Relaxed structures: LaMn2Si2

A uniaxial stress strained LaMn2Si2 along [110]. Positive strain is tensile. The atoms and the rest of the lattice relaxed, so that the only stress is the imposed one.

LaMn2Si2 (I4/mmm), +1.5% uniaxial strain along [110], spin-polarized, relaxed in PBE (VASP):
{"group": "Fmmm", "cell": {"a": 5.671, "b": 5.756, "c": 10.549}, "sites": [["La", "4a", 0, 0, 0], ["Mn", "8f", 0.25, 0.25, 0.25], ["Si", "8i", 0, 0, 0.3713]]}

LaMn2Si2 (I4/mmm), +3% uniaxial strain along [110], spin-polarized, relaxed in PBE (VASP):
{"group": "Fmmm", "cell": {"a": 5.671, "b": 5.841, "c": 10.471}, "sites": [["La", "4a", 0, 0, 0], ["Mn", "8f", 0.25, 0.25, 0.25], ["Si", "8i", 0, 0, 0.371]]}

LaMn2Si2 (I4/mmm), +4.5% uniaxial strain along [110], spin-polarized, relaxed in PBE (VASP):
{"group": "Fmmm", "cell": {"a": 5.668, "b": 5.926, "c": 10.403}, "sites": [["La", "4a", 0, 0, 0], ["Mn", "8f", 0.25, 0.25, 0.25], ["Si", "8i", 0, 0, 0.3706]]}

LaMn2Si2 (I4/mmm), +4.5% uniaxial strain along [110], other dimensions held, spin-polarized, relaxed in PBE (VASP):
{"group": "Fmmm", "cell": {"a": 5.671, "b": 5.926, "c": 10.631}, "sites": [["La", "4a", 0, 0, 0], ["Mn", "8f", 0.25, 0.25, 0.25], ["Si", "8i", 0, 0, 0.3696]]}
